Relaxed structures: Ti2RuNiSi2

One point defect at a time was put into Ti2RuNiSi2: Ru-on-Si antisite; Si-on-Ni antisite; Ni interstitial. The perfect cell has 24 atoms. Its lattice was held, and the atoms relaxed.

A neutral Ru-on-Si antisite in Ti2RuNiSi2 (R-3m), 24-atom cell, relaxed in LDA (VASP):
{"group": "R3m", "cell": {"a": 7.645, "c": 21.029}, "sites": [["Ni", "3a", 0, 0, 0.4997], ["Ni", "9b", 0.0082, 0.5041, 0.5017], ["Ru", "3a", 0, 0, 0.1259], ["Ru", "3a", 0, 0, 0.9895], ["Ru", "9b", 0.1693, 0.3386, 0.3356], ["Si", "3a", 0, 0, 0.8719], ["Si", "9b", 0.0001, 0.5001, 0.8718], ["Si", "9b", 0.1688, 0.3376, 0.4585], ["Ti", "3a", 0, 0, 0.3827], ["Ti", "3a", 0, 0, 0.6162], ["Ti", "9b", 0.1714, 0.3429, 0.9501], ["Ti", "9b", 0.1806, 0.3613, 0.7203]]}

A neutral Si-on-Ni antisite in Ti2RuNiSi2 (R-3m), 24-atom cell, relaxed in LDA (VASP):
{"group": "R-3m", "cell": {"a": 7.645, "c": 21.029}, "sites": [["Ni", "9e", 0, 0.5, 0], ["Ru", "3b", 0, 0, 0.5], ["Ru", "9d", 0, 0.5, 0.5], ["Si", "3a", 0, 0, 0], ["Si", "6c", 0, 0, 0.3751], ["Si", "18h", 0.0174, 0.5087, 0.379], ["Ti", "6c", 0, 0, 0.1149], ["Ti", "18h", 0.0013, 0.5006, 0.1181]]}

A neutral Ni interstitial in Ti2RuNiSi2 (R-3m), 24-atom cell, relaxed in LDA (VASP):
25
Lattice="-7.6448 0 0 3.8224 -6.6206 0 3.8224 -2.2069 7.0098" pbc="T T T"
Ru -0.048 -6.548 0.093
Ru 1.824 -3.305 0.093
Ru 3.735 -6.57 0.305
Ti -3.682 -4.193 1.133
Ti -0.304 -4.238 1.09
Ti -2.032 -1.335 1.133
Ti -5.762 -1.087 1.155
Si -0.036 -6.531 2.648
Si 1.815 -3.324 2.648
Si 3.71 -6.556 2.69
Si -2.017 -3.249 2.983
Ni 5.672 -7.689 3.579
Ni 1.819 -7.642 3.607
Ni -0.084 -4.365 3.552
Ni 3.706 -4.375 3.607
Si -1.871 -5.486 4.442
Si 1.731 -5.413 4.386
Si -0.007 -2.257 4.442
Si -3.938 -2.14 4.381
Ru 3.752 -6.58 5.173
Ti 1.716 -7.777 6.056
Ti 5.785 -7.753 6.138
Ti -0.088 -4.363 6.058
Ti 3.771 -4.218 6.056
Ni 1.857 -5.486 6.671
